Relaxed structures: CaZn2AsBi

One point defect at a time was put into CaZn2AsBi: Zn vacancy (4-fold site); Bi interstitial. The perfect cell has 30 atoms. Its lattice was held, and the atoms relaxed.

CaZn2AsBi (P3m1), relaxed in PBE (GPAW):
{"group": "P3m1", "cell": {"a": 4.397, "c": 7.365}, "sites": [["As", "1b", "1/3", "2/3", 0.2568], ["Bi", "1c", "2/3", "1/3", 0.7486], ["Ca", "1a", 0, 0, 0.0253], ["Zn", "1b", "1/3", "2/3", 0.609], ["Zn", "1c", "2/3", "1/3", 0.3604]]}

A neutral Zn vacancy (4-fold site) in CaZn2AsBi (P3m1), 30-atom cell, relaxed in PBE (GPAW):
{"group": "P31m", "cell": {"a": 7.616, "c": 14.731}, "sites": [["As", "1a", 0, 0, 0.3782], ["As", "1a", 0, 0, 0.8825], ["As", "2b", "1/3", "2/3", 0.3713], ["As", "2b", "1/3", "2/3", 0.8625], ["Bi", "3c", 0, 0.671, 0.1262], ["Bi", "3c", 0, 0.7142, 0.633], ["Ca", "3c", 0, 0.339, 0.9803], ["Ca", "3c", 0, 0.3527, 0.491], ["Zn", "1a", 0, 0, 0.2045], ["Zn", "2b", "1/3", "2/3", 0.1961], ["Zn", "2b", "1/3", "2/3", 0.6814], ["Zn", "3c", 0, 0.6712, 0.3218], ["Zn", "3c", 0, 0.6825, 0.8199]]}

A neutral Bi interstitial in CaZn2AsBi (P3m1), 30-atom cell, relaxed in PBE (GPAW):
31
Lattice="0 7.6156 0 -6.5953 3.8078 0 0 0 14.7308" pbc="T T T"
Ca -6.541 3.786 0.145
Ca -2.202 3.851 0.073
Ca -4.416 7.765 0.152
As -4.373 2.604 1.702
As -6.577 6.387 1.74
As -2.2 6.408 1.746
Zn -4.37 5.125 2.438
Zn -2.168 1.332 2.454
Zn -0.156 5.032 2.569
Zn -4.735 9.784 4.147
Zn -0.095 2.311 4.316
Zn -2.412 6.217 4.326
Bi -4.532 4.627 5.211
Bi -2.47 8.827 5.245
Bi -0.259 4.846 5.4
Ca -4.458 7.055 7.018
Ca -0.388 7.704 7.197
Ca -2.386 3.684 7.598
Bi -4.957 9.619 8.505
As -0.032 2.454 9.007
As -2.34 6.411 9.031
Zn -0.448 4.895 9.936
Zn -1.978 8.738 9.92
Zn -4.465 5.441 9.959
As -3.418 3.192 10.344
Zn -0.043 2.524 11.588
Zn -2.29 6.387 11.618
Zn -4.408 2.603 12.474
Bi -0.112 5.059 12.715
Bi -2.054 1.186 12.882
Bi -4.457 5.341 12.923
